Relaxed structures: HfZr3Ti4Ge4

Biaxial strain was applied to HfZr3Ti4Ge4 in the (010) plane. Positive strain is tensile. Indices refer to the conventional cell of the ordered crystal (Amm2). On the tetragonal axes of the simpler crystal in which Zr and Hf aren't told apart, (010) is of the type {110}. The atoms and the rest of the lattice relaxed, so that the only stress is the imposed one.

HfZr3Ti4Ge4 (Amm2), -1.2% biaxial strain in the (010) plane, relaxed in r2SCAN (VASP):
{"group": "Amm2", "cell": {"a": 5.314, "b": 5.426, "c": 14.738}, "sites": [["Ge", "2a", 0, 0, 0.369], ["Ge", "2a", 0, 0, 0.6304], ["Ge", "2b", 0.5, 0, 0.1315], ["Ge", "2b", 0.5, 0, 0.869], ["Hf", "2b", 0.5, 0, 0.3221], ["Ti", "8f", 0.2505, 0.2497, 0.4998], ["Zr", "2a", 0, 0, 0.1788], ["Zr", "2a", 0, 0, 0.8212], ["Zr", "2b", 0.5, 0, 0.6787]]}

HfZr3Ti4Ge4 (Amm2), -1.2% biaxial strain in the (010) plane, relaxed in PBEsol (GPAW):
{"group": "Amm2", "cell": {"a": 5.252, "b": 5.358, "c": 14.664}, "sites": [["Ge", "2a", 0, 0, 0.3687], ["Ge", "2a", 0, 0, 0.631], ["Ge", "2b", 0.5, 0, 0.1316], ["Ge", "2b", 0.5, 0, 0.8688], ["Hf", "2b", 0.5, 0, 0.321], ["Ti", "8f", 0.2503, 0.2497, 0.4999], ["Zr", "2a", 0, 0, 0.1795], ["Zr", "2a", 0, 0, 0.8205], ["Zr", "2b", 0.5, 0, 0.6795]]}

HfZr3Ti4Ge4 (Amm2), -2.4% biaxial strain in the (010) plane, relaxed in r2SCAN (VASP):
{"group": "Amm2", "cell": {"a": 5.249, "b": 5.467, "c": 14.559}, "sites": [["Ge", "2a", 0, 0, 0.3688], ["Ge", "2a", 0, 0, 0.6306], ["Ge", "2b", 0.5, 0, 0.1318], ["Ge", "2b", 0.5, 0, 0.8689], ["Hf", "2b", 0.5, 0, 0.3224], ["Ti", "8f", 0.2505, 0.2498, 0.4998], ["Zr", "2a", 0, 0, 0.1785], ["Zr", "2a", 0, 0, 0.8215], ["Zr", "2b", 0.5, 0, 0.6784]]}

HfZr3Ti4Ge4 (Amm2), -2.4% biaxial strain in the (010) plane, relaxed in PBEsol (GPAW):
{"group": "Amm2", "cell": {"a": 5.188, "b": 5.398, "c": 14.486}, "sites": [["Ge", "2a", 0, 0, 0.3686], ["Ge", "2a", 0, 0, 0.6311], ["Ge", "2b", 0.5, 0, 0.1318], ["Ge", "2b", 0.5, 0, 0.8687], ["Hf", "2b", 0.5, 0, 0.3214], ["Ti", "8f", 0.2504, 0.2497, 0.4999], ["Zr", "2a", 0, 0, 0.1791], ["Zr", "2a", 0, 0, 0.8209], ["Zr", "2b", 0.5, 0, 0.6791]]}

HfZr3Ti4Ge4 (Amm2), -3.6% biaxial strain in the (010) plane, relaxed in r2SCAN (VASP):
{"group": "Amm2", "cell": {"a": 5.185, "b": 5.504, "c": 14.38}, "sites": [["Ge", "2a", 0, 0, 0.3686], ["Ge", "2a", 0, 0, 0.6307], ["Ge", "2b", 0.5, 0, 0.1319], ["Ge", "2b", 0.5, 0, 0.8688], ["Hf", "2b", 0.5, 0, 0.3227], ["Ti", "8f", 0.2506, 0.2498, 0.4998], ["Zr", "2a", 0, 0, 0.1781], ["Zr", "2a", 0, 0, 0.8219], ["Zr", "2b", 0.5, 0, 0.6781]]}

HfZr3Ti4Ge4 (Amm2), -3.6% biaxial strain in the (010) plane, relaxed in PBEsol (GPAW):
{"group": "Amm2", "cell": {"a": 5.124, "b": 5.435, "c": 14.308}, "sites": [["Ge", "2a", 0, 0, 0.3685], ["Ge", "2a", 0, 0, 0.6312], ["Ge", "2b", 0.5, 0, 0.1319], ["Ge", "2b", 0.5, 0, 0.8686], ["Hf", "2b", 0.5, 0, 0.3218], ["Ti", "8f", 0.2504, 0.2498, 0.4999], ["Zr", "2a", 0, 0, 0.1787], ["Zr", "2a", 0, 0, 0.8213], ["Zr", "2b", 0.5, 0, 0.6787]]}

HfZr3Ti4Ge4 (Amm2), -3.6% biaxial strain in the (010) plane, other dimensions held, relaxed in r2SCAN (VASP):
{"group": "Amm2", "cell": {"a": 5.185, "b": 5.378, "c": 14.38}, "sites": [["Ge", "2a", 0, 0, 0.3686], ["Ge", "2a", 0, 0, 0.6308], ["Ge", "2b", 0.5, 0, 0.132], ["Ge", "2b", 0.5, 0, 0.8687], ["Hf", "2b", 0.5, 0, 0.322], ["Ti", "8f", 0.2505, 0.2498, 0.4998], ["Zr", "2a", 0, 0, 0.1788], ["Zr", "2a", 0, 0, 0.8212], ["Zr", "2b", 0.5, 0, 0.6787]]}

HfZr3Ti4Ge4 (Amm2), -3.6% biaxial strain in the (010) plane, other dimensions held, relaxed in PBEsol (GPAW):
{"group": "Amm2", "cell": {"a": 5.124, "b": 5.316, "c": 14.308}, "sites": [["Ge", "2a", 0, 0, 0.3684], ["Ge", "2a", 0, 0, 0.6313], ["Ge", "2b", 0.5, 0, 0.1319], ["Ge", "2b", 0.5, 0, 0.8685], ["Hf", "2b", 0.5, 0, 0.3211], ["Ti", "8f", 0.2504, 0.2498, 0.4999], ["Zr", "2a", 0, 0, 0.1793], ["Zr", "2a", 0, 0, 0.8207], ["Zr", "2b", 0.5, 0, 0.6793]]}
